Relaxed structures: Mn8Sn

A uniaxial stress strained Mn8Sn along [001]. Positive strain is tensile. The atoms and the rest of the lattice relaxed, so that the only stress is the imposed one.

Mn8Sn (I4/mmm), -1% uniaxial strain along [001], relaxed in r2SCAN:
{"group": "I4/mmm", "cell": {"a": 7.646, "c": 3.549}, "sites": [["Mn", "8h", 0.186, 0.186, 0.5], ["Mn", "8i", 0, 0.3494, 0], ["Sn", "2a", 0, 0, 0]]}

Mn8Sn (I4/mmm), -1% uniaxial strain along [001], relaxed in PBEsol:
{"group": "I4/mmm", "cell": {"a": 7.628, "c": 3.528}, "sites": [["Mn", "8h", 0.1854, 0.1854, 0.5], ["Mn", "8i", 0, 0.3491, 0], ["Sn", "2a", 0, 0, 0]]}

Mn8Sn (I4/mmm), -1% uniaxial strain along [001], relaxed in HSE06:
{"group": "I4/mmm", "cell": {"a": 7.588, "c": 3.524}, "sites": [["Mn", "8h", 0.1868, 0.1868, 0.5], ["Mn", "8i", 0, 0.3486, 0], ["Sn", "2a", 0, 0, 0]]}

Mn8Sn (I4/mmm), +1% uniaxial strain along [001], relaxed in r2SCAN:
{"group": "I4/mmm", "cell": {"a": 7.589, "c": 3.62}, "sites": [["Mn", "8h", 0.1862, 0.1862, 0.5], ["Mn", "8i", 0, 0.3501, 0], ["Sn", "2a", 0, 0, 0]]}

Mn8Sn (I4/mmm), +1% uniaxial strain along [001], relaxed in PBEsol:
{"group": "I4/mmm", "cell": {"a": 7.571, "c": 3.599}, "sites": [["Mn", "8h", 0.1856, 0.1856, 0.5], ["Mn", "8i", 0, 0.3498, 0], ["Sn", "2a", 0, 0, 0]]}

Mn8Sn (I4/mmm), +1% uniaxial strain along [001], relaxed in HSE06:
{"group": "I4/mmm", "cell": {"a": 7.533, "c": 3.596}, "sites": [["Mn", "8h", 0.1872, 0.1872, 0.5], ["Mn", "8i", 0, 0.3495, 0], ["Sn", "2a", 0, 0, 0]]}

Mn8Sn (I4/mmm), +2% uniaxial strain along [001], relaxed in r2SCAN:
{"group": "I4/mmm", "cell": {"a": 7.563, "c": 3.656}, "sites": [["Mn", "8h", 0.1862, 0.1862, 0.5], ["Mn", "8i", 0, 0.3505, 0], ["Sn", "2a", 0, 0, 0]]}

Mn8Sn (I4/mmm), +2% uniaxial strain along [001], relaxed in PBEsol:
{"group": "I4/mmm", "cell": {"a": 7.545, "c": 3.635}, "sites": [["Mn", "8h", 0.1857, 0.1857, 0.5], ["Mn", "8i", 0, 0.3502, 0], ["Sn", "2a", 0, 0, 0]]}

Mn8Sn (I4/mmm), +2% uniaxial strain along [001], relaxed in HSE06:
{"group": "I4/mmm", "cell": {"a": 7.508, "c": 3.631}, "sites": [["Mn", "8h", 0.1874, 0.1874, 0.5], ["Mn", "8i", 0, 0.3502, 0], ["Sn", "2a", 0, 0, 0]]}

Mn8Sn (I4/mmm), +2% uniaxial strain along [001], other dimensions held, relaxed in r2SCAN:
{"group": "I4/mmm", "cell": {"a": 7.618, "c": 3.656}, "sites": [["Mn", "8h", 0.1868, 0.1868, 0.5], ["Mn", "8i", 0, 0.3507, 0], ["Sn", "2a", 0, 0, 0]]}

Mn8Sn (I4/mmm), +2% uniaxial strain along [001], other dimensions held, relaxed in PBEsol:
{"group": "I4/mmm", "cell": {"a": 7.599, "c": 3.635}, "sites": [["Mn", "8h", 0.1862, 0.1862, 0.5], ["Mn", "8i", 0, 0.3504, 0], ["Sn", "2a", 0, 0, 0]]}

Mn8Sn (I4/mmm), +2% uniaxial strain along [001], other dimensions held, relaxed in HSE06:
{"group": "I4/mmm", "cell": {"a": 7.561, "c": 3.631}, "sites": [["Mn", "8h", 0.1879, 0.1879, 0.5], ["Mn", "8i", 0, 0.3502, 0], ["Sn", "2a", 0, 0, 0]]}
